Crystal record: TlNiVO4 (Pnma)

The starting structure is that of NaV2O4 (Pnma), with the V on one of its sites replaced by Ni, and Na replaced by Tl.

Method
VASP relaxed the atoms and the lattice in PBE+U, with PBE PAW potentials (O, V_pv, Ni_pv, Tl_d), a 520 eV cutoff, Gaussian smearing of 0.05 eV, U = 3.25 eV on V d, U = 6.2 eV on Ni d and 3×7×2 k-points along the computed cell's own vectors. r2SCAN was run once at that geometry, with no U, from the same starting spins. The spins are collinear and spin–orbit coupling is left out, so no moment has an orbital part. An atom's moment is the part within a sphere round it, so the atoms' moments needn't add up to the cell's. In a test, such moments on V to Ni lay typically 0.2 to 0.4 μB from measured ordered moments. In a test, a search of spin orders like the one below ended with antiparallel spins for three in four known antiferromagnets, and with parallel ones for seven in eight ferromagnets.

Computing times, on virtual CPUs of a shared server
Method | k-points | Work | Runs | Total CPU time
PBE+U (VASP) | 3×7×2 | 1 cell of 28 atoms, relaxed | 20 | 27 h
r2SCAN (VASP) | 3×7×2 | 1 cell of 28 atoms, fixed geometry | 1 | 2.1 h
A total includes any relaxation, mostly from another method's geometry, and further runs for band edges, spin states, other properties or references, whose cells and meshes can differ.

A machine-learned potential finds that the relaxed structure, once disturbed, distorts and gains about 92 meV per atom or more. In a metal, r2SCAN tends to overstate moments. The PBE+U formation energy is against the pure elements, each relaxed by the same method but with no U on V or Ni. It includes the fitted corrections of Wang et al. (2021) that the Materials Project uses: −0.687 eV for each O, −1.700 eV for each V and −2.541 eV for each Ni. In a test on known compounds, such values lay typically 0.05 eV per atom from measured enthalpies, and over 0.18 in one case of ten. It doesn't show whether the crystal is stable against other compounds.

Structure
The crystal is orthorhombic (Pnma). Its 28-atom cell in fractional coordinates:
a, b, c = 9.342, 3.08, 10.967 Å; α, β, γ = 90°, 90°, 90°
O 0.4952 0.25 0.2083
O 0.9952 0.25 0.2917
O 0.0048 0.75 0.7083
O 0.5048 0.75 0.7917
O 0.4139 0.75 0.4275
O 0.5861 0.25 0.5725
O 0.0861 0.25 0.9275
O 0.9139 0.75 0.0725
O 0.1152 0.75 0.4822
O 0.8848 0.25 0.5178
O 0.3848 0.25 0.9822
O 0.6152 0.75 0.0178
O 0.7249 0.75 0.3288
O 0.2751 0.25 0.6712
O 0.7751 0.25 0.8288
O 0.2249 0.75 0.1712
V 0.9228 0.75 0.394
V 0.5772 0.25 0.894
V 0.0772 0.25 0.606
V 0.4228 0.75 0.106
Ni 0.0695 0.25 0.1145
Ni 0.4305 0.75 0.6145
Ni 0.5695 0.25 0.3855
Ni 0.9305 0.75 0.8855
Tl 0.2483 0.75 0.8465
Tl 0.7483 0.75 0.6535
Tl 0.2517 0.25 0.3465
Tl 0.7517 0.25 0.1535

Spin moments in μB, in the same order of atoms:
PBE+U: −0.07 −0.07 0.07 0.07 0.00 0.00 0.00 0.00 0.00 0.00 0.00 0.00 −0.06 0.06 0.06 −0.06 1.75 −1.75 −1.75 1.75 −1.76 1.76 −1.76 1.76 −0.03 −0.03 0.03 0.03
r2SCAN: −0.08 −0.08 0.08 0.08 0.02 −0.02 −0.02 0.02 0.00 0.00 0.00 0.00 −0.08 0.08 0.08 −0.08 1.54 −1.54 −1.54 1.54 −1.61 1.61 −1.61 1.61 −0.08 −0.08 0.08 0.08

Results
Net spin moment of the 28-atom cell: PBE+U gives 0.00 μB, r2SCAN gives 0.00 μB
Formation energy: PBE+U gives −1.547 eV/atom
Volume: PBE+U gives 11.27 Å³ per atom

In PBE+U the state given has antiparallel spins that cancel, and no gap or one of under 0.1 eV. Its spins started with sizes of 3 μB on V and 3 μB on Ni. The crystal was first relaxed from a start with parallel spins, and two other patterns of signs were then tried at that geometry. The lower lay 23 meV per atom of Ni or V below the first state, so it was relaxed in its turn and is the one given. The first had parallel spins, with a net moment of 15.75 μB for this cell. An order that wasn't tried may lie lower. The relaxation kept the symmetry of the atoms and their starting spins. Any distortions of under 0.02 Å were then averaged out.